Relaxed structures: AuAlGa

Films of AuAlGa with (110) faces were cut to different thicknesses. Each has the bulk's composition, and bare surfaces. The in-plane lattice was held at the bulk's, and all atoms relaxed.

The (110) surface of AuAlGa (F-43m), 4.3 Å film, relaxed in PBEsol (VASP):
6
Lattice="6.0163 0 0 0 4.2542 0 0 0 15.1277" pbc="T T F"
Ga 4.563 0 6.385
Au 2.971 2.127 6.477
Al 1.491 0 6.58
Al 4.499 2.127 8.548
Au 5.979 0 8.651
Ga 1.555 2.127 8.742

The (110) surface of AuAlGa (F-43m), 6.4 Å film, relaxed in PBEsol (VASP):
9
Lattice="6.0163 0 0 0 4.2542 0 0 0 17.2554" pbc="T T F"
Ga 4.568 0 6.329
Al 1.508 0 6.517
Au 3.006 2.127 6.499
Au 5.959 0 8.628
Ga 1.484 2.127 8.628
Al 4.475 2.127 8.628
Al 1.508 0 10.738
Au 3.006 2.127 10.757
Ga 4.568 0 10.926

The (110) surface of AuAlGa (F-43m), 8.5 Å film, relaxed in PBEsol (VASP):
12
Lattice="6.0163 0 0 0 4.2542 0 0 0 19.3831" pbc="T T F"
Ga 4.627 0 6.27
Al 1.471 0 6.496
Au 3.018 2.127 6.466
Ga 1.481 2.127 8.591
Al 4.483 2.127 8.571
Au 5.976 0 8.661
Au 2.968 2.127 10.722
Al 1.475 0 10.812
Ga 4.489 0 10.792
Au 0.01 0 12.917
Al 4.479 2.127 12.887
Ga 1.619 2.127 13.113

The (110) surface of AuAlGa (F-43m), 10.6 Å film, relaxed in PBEsol (VASP):
15
Lattice="6.0163 0 0 0 4.2542 0 0 0 21.5108" pbc="T T F"
Ga 4.608 0 6.344
Au 3.041 2.127 6.525
Al 1.518 0 6.557
Ga 1.456 2.127 8.596
Al 4.508 2.127 8.623
Au 5.981 0 8.666
Al 1.507 0 10.755
Ga 4.44 0 10.755
Au 2.966 2.127 10.755
Au 5.981 0 12.844
Ga 1.456 2.127 12.915
Al 4.508 2.127 12.888
Al 1.518 0 14.954
Au 3.041 2.127 14.985
Ga 4.608 0 15.166
